Relaxed structures: ZnGeO3

In ZnGeO3, one Zn atom in 8 was replaced by Fe, Ni or Se. All runs used one cell of 40 atoms, in which the atoms and the lattice relaxed.

Fe substituting for Zn in ZnGeO3 (R3c), 1 in 8, spin-polarized, relaxed in r2SCAN:
{"group": "R3", "cell": {"a": 10.049, "c": 13.073}, "sites": [["Fe", "3a", 0, 0, 0.9957], ["Ge", "3a", 0, 0, 0.2762], ["Ge", "3a", 0, 0, 0.7753], ["Ge", "9b", 0.0012, 0.5007, 0.2768], ["Ge", "9b", 0.1667, 0.3336, 0.1098], ["O", "9b", 0.0262, 0.8542, 0.7042], ["O", "9b", 0.0269, 0.3537, 0.7042], ["O", "9b", 0.027, 0.1725, 0.2035], ["O", "9b", 0.0273, 0.6725, 0.2039], ["O", "9b", 0.144, 0.6725, 0.7039], ["O", "9b", 0.1457, 0.4732, 0.2038], ["O", "9b", 0.1599, 0.0205, 0.8718], ["O", "9b", 0.1606, 0.1392, 0.3702], ["Zn", "3a", 0, 0, 0.4993], ["Zn", "9b", 0.0008, 0.5005, 0.9998], ["Zn", "9b", 0.1664, 0.8328, 0.8336]]}

Fe substituting for Zn in ZnGeO3 (R3c), 1 in 8, spin-polarized, relaxed in PBEsol:
{"group": "R3", "cell": {"a": 10.075, "c": 13.128}, "sites": [["Fe", "3a", 0, 0, 0.9938], ["Ge", "3a", 0, 0, 0.2758], ["Ge", "3a", 0, 0, 0.7744], ["Ge", "9b", 0.0013, 0.5008, 0.2764], ["Ge", "9b", 0.1663, 0.3334, 0.1094], ["O", "9b", 0.0254, 0.8521, 0.7048], ["O", "9b", 0.026, 0.1734, 0.2042], ["O", "9b", 0.0263, 0.6734, 0.2043], ["O", "9b", 0.0263, 0.3517, 0.7051], ["O", "9b", 0.1472, 0.4741, 0.2043], ["O", "9b", 0.1472, 0.6726, 0.7038], ["O", "9b", 0.1584, 0.0189, 0.8727], ["O", "9b", 0.1601, 0.14, 0.3707], ["Zn", "3a", 0, 0, 0.4979], ["Zn", "9b", 0, 0.5002, 0.4994], ["Zn", "9b", 0.0012, 0.5006, 0.9987]]}

Fe substituting for Zn in ZnGeO3 (R3c), 1 in 8, spin-polarized, relaxed in r2SCAN+rVV10:
{"group": "R3", "cell": {"a": 10.031, "c": 13.02}, "sites": [["Fe", "3a", 0, 0, 0.9964], ["Ge", "3a", 0, 0, 0.2762], ["Ge", "3a", 0, 0, 0.7753], ["Ge", "9b", 0.0012, 0.5007, 0.2768], ["Ge", "9b", 0.1667, 0.3336, 0.1098], ["O", "9b", 0.0262, 0.8543, 0.704], ["O", "9b", 0.0269, 0.3537, 0.704], ["O", "9b", 0.027, 0.1725, 0.2033], ["O", "9b", 0.0274, 0.6724, 0.2037], ["O", "9b", 0.1438, 0.6725, 0.7037], ["O", "9b", 0.1456, 0.4732, 0.2036], ["O", "9b", 0.1599, 0.0205, 0.8716], ["O", "9b", 0.1606, 0.1392, 0.37], ["Zn", "3a", 0, 0, 0.4999], ["Zn", "9b", 0.0008, 0.5006, 0.0005], ["Zn", "9b", 0.1664, 0.8328, 0.8342]]}

Ni substituting for Zn in ZnGeO3 (R3c), 1 in 8, spin-polarized, relaxed in r2SCAN:
{"group": "R3", "cell": {"a": 10.023, "c": 13.072}, "sites": [["Ge", "3a", 0, 0, 0.2766], ["Ge", "3a", 0, 0, 0.7735], ["Ge", "9b", 0.0001, 0.5003, 0.2776], ["Ge", "9b", 0.0018, 0.5009, 0.7764], ["Ni", "3a", 0, 0, 0.9821], ["O", "9b", 0.0257, 0.8534, 0.7041], ["O", "9b", 0.0266, 0.6719, 0.2041], ["O", "9b", 0.0274, 0.3534, 0.7051], ["O", "9b", 0.0281, 0.1738, 0.2056], ["O", "9b", 0.1448, 0.4729, 0.2042], ["O", "9b", 0.1481, 0.6731, 0.7046], ["O", "9b", 0.1589, 0.0193, 0.8721], ["O", "9b", 0.1615, 0.139, 0.3708], ["Zn", "3a", 0, 0, 0.4996], ["Zn", "9b", 0.0018, 0.5006, 0.9995], ["Zn", "9b", 0.1674, 0.832, 0.8333]]}

Ni substituting for Zn in ZnGeO3 (R3c), 1 in 8, spin-polarized, relaxed in PBEsol:
{"group": "R3", "cell": {"a": 10.047, "c": 13.106}, "sites": [["Ge", "3a", 0, 0, 0.2761], ["Ge", "3a", 0, 0, 0.7732], ["Ge", "9b", 0.002, 0.501, 0.7758], ["Ge", "9b", 0.1664, 0.833, 0.6106], ["Ni", "3a", 0, 0, 0.9807], ["O", "9b", 0.0249, 0.8517, 0.7047], ["O", "9b", 0.0259, 0.6727, 0.2044], ["O", "9b", 0.0267, 0.3516, 0.7057], ["O", "9b", 0.0273, 0.1746, 0.206], ["O", "9b", 0.1462, 0.4737, 0.2045], ["O", "9b", 0.1506, 0.6737, 0.7047], ["O", "9b", 0.1579, 0.0176, 0.8727], ["O", "9b", 0.1609, 0.1398, 0.3712], ["Zn", "3a", 0, 0, 0.4988], ["Zn", "9b", 0.0018, 0.5006, 0.9985], ["Zn", "9b", 0.1673, 0.8319, 0.8325]]}

Ni substituting for Zn in ZnGeO3 (R3c), 1 in 8, spin-polarized, relaxed in r2SCAN+rVV10:
{"group": "R3", "cell": {"a": 10.004, "c": 13.023}, "sites": [["Ge", "3a", 0, 0, 0.2765], ["Ge", "3a", 0, 0, 0.7735], ["Ge", "9b", 0.0001, 0.5003, 0.2776], ["Ge", "9b", 0.0018, 0.5009, 0.7764], ["Ni", "3a", 0, 0, 0.9824], ["O", "9b", 0.0256, 0.8534, 0.7039], ["O", "9b", 0.0265, 0.6718, 0.2039], ["O", "9b", 0.0274, 0.3534, 0.7049], ["O", "9b", 0.0281, 0.1739, 0.2054], ["O", "9b", 0.1448, 0.4729, 0.2039], ["O", "9b", 0.1482, 0.6731, 0.7045], ["O", "9b", 0.159, 0.0193, 0.8718], ["O", "9b", 0.1616, 0.139, 0.3706], ["Zn", "3a", 0, 0, 0.5001], ["Zn", "9b", 0.0019, 0.5007, 0.0001], ["Zn", "9b", 0.1674, 0.832, 0.8338]]}

Se substituting for Zn in ZnGeO3 (R3c), 1 in 8, relaxed in r2SCAN:
{"group": "R3", "cell": {"a": 10.086, "c": 13.119}, "sites": [["Ge", "3a", 0, 0, 0.2758], ["Ge", "3a", 0, 0, 0.7789], ["Ge", "9b", 0.0017, 0.5009, 0.2731], ["Ge", "9b", 0.1684, 0.3385, 0.1127], ["O", "9b", 0.0267, 0.6735, 0.2024], ["O", "9b", 0.0281, 0.1779, 0.2086], ["O", "9b", 0.0292, 0.8559, 0.7004], ["O", "9b", 0.0312, 0.3611, 0.7019], ["O", "9b", 0.1362, 0.6706, 0.7018], ["O", "9b", 0.1476, 0.4745, 0.2033], ["O", "9b", 0.1597, 0.1401, 0.3715], ["O", "9b", 0.1742, 0.0298, 0.8578], ["Se", "3a", 0, 0, 0.0318], ["Zn", "3a", 0, 0, 0.4993], ["Zn", "9b", 0.0018, 0.5002, 0.5005], ["Zn", "9b", 0.1656, 0.3352, 0.3384]]}

Se substituting for Zn in ZnGeO3 (R3c), 1 in 8, relaxed in PBEsol:
{"group": "R3", "cell": {"a": 10.115, "c": 13.154}, "sites": [["Ge", "3a", 0, 0, 0.2746], ["Ge", "3a", 0, 0, 0.7792], ["Ge", "9b", 0.0019, 0.5009, 0.2728], ["Ge", "9b", 0.1682, 0.3387, 0.1122], ["O", "9b", 0.0262, 0.6744, 0.203], ["O", "9b", 0.0269, 0.178, 0.208], ["O", "9b", 0.0285, 0.8543, 0.7015], ["O", "9b", 0.0297, 0.3588, 0.7024], ["O", "9b", 0.1374, 0.6713, 0.7023], ["O", "9b", 0.1494, 0.4754, 0.2039], ["O", "9b", 0.1589, 0.1408, 0.3715], ["O", "9b", 0.1729, 0.0278, 0.8593], ["Se", "3a", 0, 0, 0.0316], ["Zn", "3a", 0, 0, 0.4975], ["Zn", "9b", 0.0019, 0.5005, 0.4993], ["Zn", "9b", 0.1661, 0.3353, 0.3372]]}

Se substituting for Zn in ZnGeO3 (R3c), 1 in 8, relaxed in r2SCAN+rVV10:
{"group": "R3", "cell": {"a": 10.067, "c": 13.064}, "sites": [["Ge", "3a", 0, 0, 0.2758], ["Ge", "3a", 0, 0, 0.7789], ["Ge", "9b", 0.0017, 0.5009, 0.2732], ["Ge", "9b", 0.1683, 0.3384, 0.1127], ["O", "9b", 0.0267, 0.6735, 0.2022], ["O", "9b", 0.0281, 0.1779, 0.2084], ["O", "9b", 0.0292, 0.856, 0.7003], ["O", "9b", 0.0314, 0.3612, 0.7016], ["O", "9b", 0.136, 0.6704, 0.7015], ["O", "9b", 0.1475, 0.4746, 0.2031], ["O", "9b", 0.1597, 0.1401, 0.3713], ["O", "9b", 0.1744, 0.0299, 0.8575], ["Se", "3a", 0, 0, 0.0317], ["Zn", "3a", 0, 0, 0.4999], ["Zn", "9b", 0.0018, 0.5003, 0.5014], ["Zn", "9b", 0.1655, 0.3353, 0.3392]]}
